Computed properties of Ga6NP3As2 (Pm)

The starting structure is that of GaP (F-43m), with 1/6 of the P replaced by N and 1/3 of the P replaced by As in one ordered arrangement.

How was it computed?
VASP relaxed the cell in r2SCAN, with PBE PAW potentials (N, P, Ga_d, As), a 520 eV cutoff, Gaussian smearing of 0.02 eV. That geometry also served for the hybrid HSE06 (VASP). A copy was also relaxed with PBEsol (VASP) and the machine-learned potential PET-MAD-S 1.6.

Computing times, on virtual CPUs of a shared Intel Xeon server
Method | k-points | One run
r2SCAN (VASP) | 4×7×3 | not given
PBEsol (VASP) | 4×7×3 | not given
rSCAN (GPAW) | 4×7×3 | 7.8 min on 6 CPUs
mTASK (VASP) | 4×7×3 | not given
PBE0 (VASP) | 2×4×2 | not given
HSE06 (VASP) | 2×4×2 | not given
PET-MAD-S 1.6 | n/a | under 1 s on 1 CPU
One run is the wall time to compute the 12-atom cell from scratch, at fixed geometry with those k-points, plus any analysis of its bands, orbitals and charges, which differs between methods.

The formation energy's elemental references include orthorhombic P.

Where are the atoms?
Monoclinic, Pm (No. 6), with a = 6.582 Å, b = 3.806 Å, c = 9.287 Å, β = 90.3°
N 1b (0.496, 1/2, 0.249)
P 1a (0.655, 0, 0.568), 1a (0.001, 0, 0.250), 1a (0.343, 0, 0.936)
Ga 1a (0.006, 0, 0.000), 1b (0.202, 1/2, 0.318), 1a (0.343, 0, 0.683), 1b (0.496, 1/2, 0.036), 1a (0.634, 0, 0.315), 1b (0.824, 1/2, 0.651)
As 1b (0.824, 1/2, 0.914), 1b (0.175, 1/2, 0.582)

What is known of its stability?
At 0 K, PET-MAD-S 1.6 finds no imaginary vibration in a supercell of 48 atoms.

What does the calculation predict?
Method | Band gap (eV) | Formation energy (eV/atom) | Volume per atom (Å³) | Bulk modulus (GPa)
r2SCAN | 0.00 | −0.389 | 19.39 | n/a
HSE06 | 0.24 | n/a | n/a | n/a
PBEsol | 0.00 | −0.286 | 19.26 | n/a
PET-MAD-S 1.6 | n/a | −0.383 | 19.35 | 81

It has no band gap in r2SCAN. The tight-binding model GFN1-xTB disagrees on the volume per atom, giving 21.26 Å³.